Relaxed structures: RuAl

Hydrostatic pressure was applied to RuAl. The atoms and the lattice relaxed at each pressure.

RuAl (Pm-3m), at 2.5 GPa, relaxed in PBEsol (our DFT code):
{"group": "Pm-3m", "cell": {"a": 2.965}, "sites": [["Al", "1a", 0, 0, 0], ["Ru", "1b", 0.5, 0.5, 0.5]]}

RuAl (Pm-3m), at 2.5 GPa, relaxed in r2SCAN (our DFT code):
{"group": "Pm-3m", "cell": {"a": 2.971}, "sites": [["Al", "1a", 0, 0, 0], ["Ru", "1b", 0.5, 0.5, 0.5]]}

RuAl (Pm-3m), at 2.5 GPa, relaxed in WC (SIESTA):
{"group": "Pm-3m", "cell": {"a": 2.979}, "sites": [["Al", "1a", 0, 0, 0], ["Ru", "1b", 0.5, 0.5, 0.5]]}

RuAl (Pm-3m), at 5 GPa, relaxed in PBEsol (our DFT code):
{"group": "Pm-3m", "cell": {"a": 2.954}, "sites": [["Al", "1a", 0, 0, 0], ["Ru", "1b", 0.5, 0.5, 0.5]]}

RuAl (Pm-3m), at 5 GPa, relaxed in r2SCAN (our DFT code):
{"group": "Pm-3m", "cell": {"a": 2.96}, "sites": [["Al", "1a", 0, 0, 0], ["Ru", "1b", 0.5, 0.5, 0.5]]}

RuAl (Pm-3m), at 5 GPa, relaxed in WC (SIESTA):
{"group": "Pm-3m", "cell": {"a": 2.968}, "sites": [["Al", "1a", 0, 0, 0], ["Ru", "1b", 0.5, 0.5, 0.5]]}

RuAl (Pm-3m), at 10 GPa, relaxed in PBEsol (our DFT code):
{"group": "Pm-3m", "cell": {"a": 2.935}, "sites": [["Al", "1a", 0, 0, 0], ["Ru", "1b", 0.5, 0.5, 0.5]]}

RuAl (Pm-3m), at 10 GPa, relaxed in PBE (VASP):
{"group": "Pm-3m", "cell": {"a": 2.959}, "sites": [["Al", "1a", 0, 0, 0], ["Ru", "1b", 0.5, 0.5, 0.5]]}

RuAl (Pm-3m), at 10 GPa, relaxed in r2SCAN (our DFT code):
{"group": "Pm-3m", "cell": {"a": 2.941}, "sites": [["Al", "1a", 0, 0, 0], ["Ru", "1b", 0.5, 0.5, 0.5]]}

RuAl (Pm-3m), at 10 GPa, relaxed in WC (SIESTA):
{"group": "Pm-3m", "cell": {"a": 2.948}, "sites": [["Al", "1a", 0, 0, 0], ["Ru", "1b", 0.5, 0.5, 0.5]]}
